Relaxed structures from a DFT study of interstitial Ar in Al2O3 (R-3c)

They can include metastable forms and reference structures, such as a clean host or a free molecule. Learned potentials proposed many of the starting structures, and made any amorphous part.

A periodic cell (Al32ArO48, charge -1, net moment 1 μB), relaxed in DD-RSH-CAM:
81
Lattice="-4.7595 -8.2436 0 -9.5189 0 0 -4.7595 -2.7479 -8.6638" pbc="T T T"
Al -14.303 -8.251 -8.425
Al -11.907 -4.137 -8.379
Al -9.547 -8.244 -8.349
Al -7.081 -4.097 -8.227
O -6.324 -5.768 -7.855
O -11.207 -10.676 -7.703
O -13.4 -9.576 -7.561
O -15.963 -8.434 -7.584
O -11.201 -8.28 -7.56
O -13.556 -6.759 -7.587
O -8.814 -6.767 -7.552
O -10.925 -5.474 -7.588
O -13.593 -4.277 -7.607
O -8.628 -9.648 -7.53
O -8.755 -4.214 -7.513
O -11.197 -2.666 -7.519
Al -7.231 -7.015 -6.733
Al -11.87 -6.812 -6.72
Al -14.583 -5.585 -6.657
Al -4.87 -2.762 -6.718
Al -9.515 -2.721 -6.703
Al -11.913 -9.53 -6.279
O -6.078 -4.106 -6.261
Al -16.704 -9.698 -6.208
Al -9.514 -5.507 -6.205
O -15.314 -7.02 -5.542
O -15.031 -9.738 -5.385
O -10.285 -9.726 -5.41
O -7.898 -8.21 -5.391
O -12.643 -8.075 -5.39
O -10.309 -6.956 -5.403
O -7.879 -5.655 -5.369
O -12.128 -5.603 -5.428
O -10.149 -3.965 -5.374
O -12.867 -2.83 -5.362
O -8.072 -2.636 -5.401
Ar -14.168 -5.141 -4.711
Al -7.101 -4.033 -4.746
Al -9.507 -8.283 -4.55
Al -14.3 -8.242 -4.574
Al -11.759 -4.089 -4.532
Al -11.809 -6.843 -4.091
Al -7.176 -6.847 -4.053
Al -9.478 -2.702 -4.059
Al -4.817 -2.683 -3.881
O -8.566 -4.08 -3.255
O -10.965 -8.218 -3.21
O -6.213 -8.208 -3.232
O -13.508 -6.97 -3.177
O -8.797 -6.965 -3.217
O -11.14 -5.35 -3.192
O -11.133 -2.812 -3.216
O -8.796 -1.216 -3.215
O -4.03 -1.215 -3.202
O -6.447 -5.411 -3.114
O -3.792 -3.998 -2.967
O -6.428 -2.739 -3.041
Al -9.492 -5.46 -2.412
Al -7.154 -1.293 -2.333
Al -2.384 -1.333 -2.321
Al -4.746 -5.468 -2.238
Al -14.278 -8.195 -1.923
Al -9.521 -8.204 -1.887
Al -7.126 -4.085 -1.949
Al -11.902 -4.083 -1.844
O -7.88 -8.3 -1.093
O -5.473 -6.724 -1.052
O -8.086 -5.459 -1.066
O -10.215 -4.247 -1.133
O -7.872 -2.615 -1.053
O -10.438 -1.327 -1.067
O -12.638 -8.347 -1.04
O -10.261 -6.747 -1.05
O -12.812 -5.489 -0.992
O -5.497 -4.22 -1.011
O -3.11 -2.558 -1.041
O -5.675 -1.312 -1.007
Al -9.522 -2.748 -0.403
Al -7.167 -6.826 -0.279
Al -11.908 -6.879 -0.192
Al -4.743 -2.711 -0.211

A periodic cell (Al32ArO48, charge -2), relaxed in DD-RSH-CAM:
81
Lattice="-4.7595 -8.2436 0 -9.5189 0 0 -4.7595 -2.7479 -8.6638" pbc="T T T"
Al -14.307 -8.255 -8.44
Al -11.905 -4.143 -8.351
Al -9.553 -8.238 -8.344
Al -7.037 -4.103 -8.187
O -6.328 -5.864 -7.909
O -11.211 -10.626 -7.703
O -13.41 -9.568 -7.573
O -15.96 -8.452 -7.582
O -11.214 -8.244 -7.57
O -13.541 -6.781 -7.59
O -10.912 -5.469 -7.566
O -13.575 -4.29 -7.597
O -8.624 -9.641 -7.534
O -8.815 -6.769 -7.536
O -8.737 -4.219 -7.504
O -11.198 -2.664 -7.504
Al -7.236 -7.041 -6.734
Al -11.864 -6.793 -6.708
Al -14.59 -5.633 -6.712
Al -4.864 -2.751 -6.691
Al -9.515 -2.716 -6.706
O -6.107 -4.163 -6.48
Al -11.915 -9.493 -6.308
Al -16.704 -9.705 -6.203
Al -9.499 -5.499 -6.187
O -15.324 -7.063 -5.559
O -10.296 -9.636 -5.466
O -15.03 -9.741 -5.376
O -7.897 -8.213 -5.389
O -12.646 -8.058 -5.389
O -10.298 -6.938 -5.379
O -12.118 -5.588 -5.409
O -7.845 -5.641 -5.369
O -10.144 -3.962 -5.36
O -12.86 -2.83 -5.404
O -8.082 -2.612 -5.447
Al -6.979 -3.966 -4.937
Ar -14.202 -5.198 -4.777
Al -14.302 -8.252 -4.57
Al -9.499 -8.289 -4.547
Al -11.792 -4.066 -4.522
Al -11.803 -6.83 -4.08
Al -9.456 -2.726 -4.057
Al -7.161 -6.824 -4.035
Al -4.99 -2.732 -3.878
O -10.975 -8.2 -3.19
O -6.216 -8.224 -3.228
O -13.512 -6.977 -3.176
O -8.79 -6.963 -3.216
O -11.131 -5.352 -3.183
O -8.567 -4.062 -3.209
O -11.138 -2.813 -3.217
O -8.796 -1.221 -3.206
O -4.064 -1.236 -3.217
O -6.411 -5.48 -3.034
O -3.788 -4.05 -3.018
O -6.361 -2.651 -2.797
Al -9.478 -5.449 -2.416
Al -2.42 -1.35 -2.332
Al -7.174 -1.245 -2.278
Al -4.745 -5.48 -2.237
Al -7.111 -4.073 -1.974
Al -14.301 -8.198 -1.917
Al -9.527 -8.206 -1.881
Al -11.911 -4.098 -1.857
O -7.879 -8.299 -1.107
O -8.09 -5.46 -1.067
O -10.215 -4.26 -1.148
O -3.128 -2.573 -1.064
O -12.659 -8.332 -1.024
O -10.266 -6.747 -1.048
O -5.457 -6.737 -1.027
O -12.805 -5.493 -0.992
O -5.474 -4.232 -0.986
O -7.883 -2.607 -1.009
O -10.453 -1.333 -1.048
O -5.664 -1.249 -0.918
Al -9.529 -2.762 -0.427
Al -7.169 -6.819 -0.296
Al -11.911 -6.878 -0.182
Al -4.744 -2.701 -0.209

A periodic cell (Al32ArO48, charge +1, net moment 1 μB), relaxed in HSE06:
81
Lattice="-4.7595 -8.2436 0 -9.5189 0 0 -4.7595 -2.7479 -8.6638" pbc="T T T"
Al -14.268 -8.245 -8.451
Al -9.524 -8.219 -8.454
Al -11.925 -4.117 -8.415
Al -7.133 -4.117 -8.3
O -8.813 -6.712 -7.651
O -13.35 -9.614 -7.607
O -8.606 -9.619 -7.649
O -15.927 -8.34 -7.645
O -11.161 -8.343 -7.582
O -13.556 -6.775 -7.595
O -10.995 -5.477 -7.598
O -6.206 -5.496 -7.557
O -13.558 -4.268 -7.595
O -8.799 -4.204 -7.583
O -11.145 -2.607 -7.649
O -6.403 -2.617 -7.555
Al -11.92 -6.853 -6.773
Al -7.166 -6.856 -6.805
Al -4.729 -2.764 -6.774
Al -9.531 -2.717 -6.748
Al -16.65 -9.616 -6.428
Al -11.898 -9.612 -6.266
Al -14.301 -5.509 -6.258
Al -9.54 -5.45 -6.315
O -7.953 -8.032 -5.642
O -12.784 -2.881 -5.635
O -10.499 -6.783 -5.476
O -15.05 -9.705 -5.434
O -10.211 -9.727 -5.371
O -12.624 -8.136 -5.429
O -15.22 -6.884 -5.415
O -12.667 -5.631 -5.432
O -7.9 -5.596 -5.442
O -10.259 -3.986 -5.434
O -5.547 -4.023 -5.426
O -8.089 -2.732 -5.437
Al -9.629 -8.095 -4.733
Al -14.267 -8.243 -4.578
Al -11.913 -4.16 -4.64
Al -7.227 -4.14 -4.598
Al -11.937 -6.848 -4.108
Al -7.103 -6.827 -4.118
Al -4.967 -2.887 -4.081
Al -9.51 -2.759 -4.097
Ar -3.066 -1.292 -3.991
O -10.99 -8.217 -3.298
O -8.779 -7.097 -3.306
O -13.532 -6.943 -3.255
O -11.171 -5.388 -3.28
O -6.411 -5.371 -3.269
O -8.631 -4.179 -3.282
O -3.822 -4.107 -3.31
O -6.571 -2.894 -3.284
O -8.801 -1.249 -3.271
O -6.116 -8.159 -3.165
O -11.051 -2.892 -3.137
O -4.598 -1.68 -2.692
Al -9.527 -5.523 -2.437
Al -4.756 -5.465 -2.426
Al -7.176 -1.36 -2.427
Al -2.103 -1.404 -2.117
Al -14.212 -8.158 -1.923
Al -9.554 -8.236 -1.887
Al -11.856 -4.132 -1.938
Al -7.17 -4.126 -1.944
O -7.84 -8.382 -1.097
O -12.605 -8.333 -1.112
O -10.242 -6.748 -1.129
O -5.481 -6.715 -1.081
O -12.819 -5.47 -1.123
O -8.055 -5.523 -1.118
O -10.219 -4.249 -1.079
O -5.486 -4.194 -1.139
O -7.878 -2.643 -1.099
O -2.997 -2.64 -1.016
O -10.317 -1.305 -0.973
O -5.747 -1.337 -1.014
Al -11.896 -6.846 -0.308
Al -4.748 -2.73 -0.276
Al -7.127 -6.864 -0.248
Al -9.484 -2.771 -0.223

A periodic cell (Al32ArO48, charge +1, net moment 1 μB), relaxed in DD-RSH-CAM:
81
Lattice="-4.7595 -8.2436 0 -9.5189 0 0 -4.7595 -2.7479 -8.6638" pbc="T T T"
Al -14.266 -8.242 -8.451
Al -9.524 -8.218 -8.455
Al -11.913 -4.115 -8.419
Al -7.135 -4.118 -8.297
O -8.599 -9.615 -7.652
O -8.813 -6.708 -7.651
O -13.347 -9.615 -7.608
O -15.928 -8.344 -7.649
O -11.162 -8.347 -7.584
O -13.558 -6.771 -7.592
O -10.993 -5.479 -7.595
O -6.211 -5.498 -7.553
O -13.555 -4.271 -7.598
O -8.801 -4.208 -7.581
O -11.148 -2.599 -7.646
O -6.404 -2.616 -7.553
Al -11.92 -6.856 -6.772
Al -7.169 -6.864 -6.799
Al -4.721 -2.764 -6.78
Al -9.532 -2.716 -6.746
Al -16.645 -9.614 -6.431
Al -11.902 -9.611 -6.266
Al -14.305 -5.509 -6.257
Al -9.544 -5.447 -6.314
O -7.951 -8.036 -5.633
O -12.786 -2.87 -5.636
O -10.5 -6.785 -5.478
O -15.043 -9.709 -5.436
O -10.211 -9.73 -5.374
O -12.628 -8.134 -5.429
O -15.22 -6.883 -5.411
O -12.665 -5.635 -5.434
O -7.902 -5.6 -5.443
O -10.261 -3.984 -5.432
O -5.549 -4.02 -5.423
O -8.094 -2.735 -5.434
Al -9.633 -8.093 -4.735
Al -14.27 -8.245 -4.572
Al -11.92 -4.162 -4.65
Al -7.235 -4.146 -4.598
Al -11.939 -6.846 -4.105
Al -7.098 -6.824 -4.116
Al -4.977 -2.893 -4.089
Al -9.511 -2.759 -4.092
Ar -3.05 -1.296 -3.982
O -10.996 -8.209 -3.296
O -8.781 -7.102 -3.312
O -13.527 -6.941 -3.252
O -11.172 -5.381 -3.282
O -6.414 -5.368 -3.267
O -8.628 -4.18 -3.283
O -3.824 -4.103 -3.317
O -6.573 -2.904 -3.283
O -8.792 -1.247 -3.271
O -6.111 -8.162 -3.166
O -11.04 -2.893 -3.125
O -4.617 -1.669 -2.724
Al -9.527 -5.522 -2.438
Al -4.755 -5.463 -2.427
Al -7.176 -1.363 -2.425
Al -2.079 -1.403 -2.104
Al -9.563 -8.239 -1.884
Al -14.216 -8.15 -1.929
Al -11.852 -4.127 -1.94
Al -7.171 -4.127 -1.942
O -7.838 -8.386 -1.099
O -12.613 -8.334 -1.115
O -10.241 -6.746 -1.13
O -5.476 -6.71 -1.077
O -12.818 -5.467 -1.126
O -8.057 -5.524 -1.119
O -10.219 -4.256 -1.076
O -5.484 -4.199 -1.139
O -7.878 -2.641 -1.101
O -3 -2.631 -1.025
O -10.306 -1.308 -0.966
O -5.753 -1.34 -1.008
Al -7.127 -6.864 -0.251
Al -11.897 -6.847 -0.313
Al -4.754 -2.733 -0.274
Al -9.478 -2.774 -0.221

A periodic cell (Al32ArO48, charge +3, atomic moments summing to 0.9 μB), relaxed in r2SCAN:
81
Lattice="-4.7595 -8.2436 0 -9.5189 0 0 -4.7595 -2.7479 -8.6638" pbc="T T T"
Al -9.46 -8.218 -8.606
Al -14.227 -8.242 -8.392
Al -11.875 -4.098 -8.387
Al -7.091 -4.153 -8.317
O -13.3 -9.639 -7.581
O -15.889 -8.369 -7.573
O -13.52 -6.763 -7.574
O -10.923 -5.472 -7.631
O -6.183 -5.538 -7.57
O -13.503 -4.271 -7.562
O -8.761 -4.26 -7.575
O -11.132 -2.62 -7.577
O -6.381 -2.637 -7.576
O -8.637 -9.527 -7.495
O -10.988 -8.332 -7.474
O -8.795 -6.879 -7.482
Al -11.888 -6.82 -6.787
Al -4.733 -2.804 -6.818
Al -7.07 -6.891 -6.72
Al -9.489 -2.754 -6.722
Al -16.568 -9.655 -6.262
Al -14.268 -5.546 -6.262
Al -9.505 -5.443 -6.259
Al -11.935 -9.661 -6.228
Al -9.528 -8.248 -6.016
O -10.244 -9.808 -5.452
O -12.628 -8.126 -5.467
O -10.464 -6.815 -5.488
O -5.561 -4.099 -5.489
O -12.817 -2.806 -5.478
O -14.968 -9.745 -5.391
O -7.83 -8.167 -5.437
O -15.192 -6.896 -5.398
O -7.885 -5.662 -5.399
O -12.619 -5.576 -5.445
O -10.223 -3.996 -5.417
O -8.049 -2.781 -5.404
Al -14.248 -8.254 -4.565
Al -7.2 -4.196 -4.572
Al -11.851 -4.11 -4.588
Al -4.886 -3.016 -4.278
Al -11.951 -6.773 -4.21
Al -7.119 -6.903 -4.073
Al -9.465 -2.749 -4.082
Ar -3.667 -1.373 -3.455
O -10.081 -8.174 -3.405
O -13.552 -6.956 -3.279
O -11.135 -5.391 -3.273
O -6.38 -5.371 -3.263
O -3.808 -4.12 -3.294
O -6.366 -2.852 -3.266
O -6.152 -8.27 -3.2
O -11.439 -8.161 -3.192
O -8.55 -4.111 -3.226
O -11.069 -2.891 -3.202
O -8.764 -1.269 -3.212
O -8.553 -6.869 -2.946
Al -4.733 -5.487 -2.482
Al -9.5 -5.425 -2.384
Al -7.154 -1.469 -2.329
Al -1.956 -1.445 -2.177
Al -14.153 -8.178 -1.911
Al -7.089 -4.153 -1.915
Al -11.844 -4.146 -1.927
Al -9.356 -8.086 -1.667
O -5.582 -1.309 -1.162
O -5.445 -6.735 -1.092
O -12.768 -5.505 -1.111
O -10.189 -4.227 -1.076
O -5.412 -4.201 -1.115
O -7.785 -2.653 -1.057
O -3.017 -2.652 -1.059
O -7.728 -8.424 -1.026
O -12.596 -8.338 -0.98
O -10.219 -6.698 -1.041
O -7.965 -5.466 -0.969
O -10.25 -1.339 -0.961
Al -4.73 -2.698 -0.279
Al -7.056 -6.887 -0.212
Al -11.842 -6.838 -0.225
Al -9.432 -2.781 -0.208
